Relaxed structures: Sn2GeSiO8

In Sn2GeSiO8, every Sn atom was replaced by Zr or Hf. Each began in the structure of Sn2GeSiO8, and the atoms and the lattice relaxed within its symmetry.

Zr2GeSiO8 (Cmmm), unstable to distortion according to a learned potential, relaxed in PBE (VASP):
{"group": "Cmmm", "cell": {"a": 6.507, "b": 6.67, "c": 6.08}, "sites": [["Ge", "2b", 0, 0.5, 0], ["O", "4g", 0.2107, 0, 0], ["O", "4h", 0.221, 0, 0.5], ["O", "8n", 0, 0.3197, 0.2643], ["Si", "2c", 0, 0.5, 0.5], ["Zr", "4k", 0, 0, 0.2542]]}

Hf2GeSiO8 (Cmmm), relaxed in PBE (VASP):
{"group": "Cmmm", "cell": {"a": 6.467, "b": 6.62, "c": 6.051}, "sites": [["Ge", "2b", 0, 0.5, 0], ["Hf", "4k", 0, 0, 0.2542], ["O", "4g", 0.2089, 0, 0], ["O", "4h", 0.2193, 0, 0.5], ["O", "8n", 0, 0.3184, 0.264], ["Si", "2c", 0, 0.5, 0.5]]}
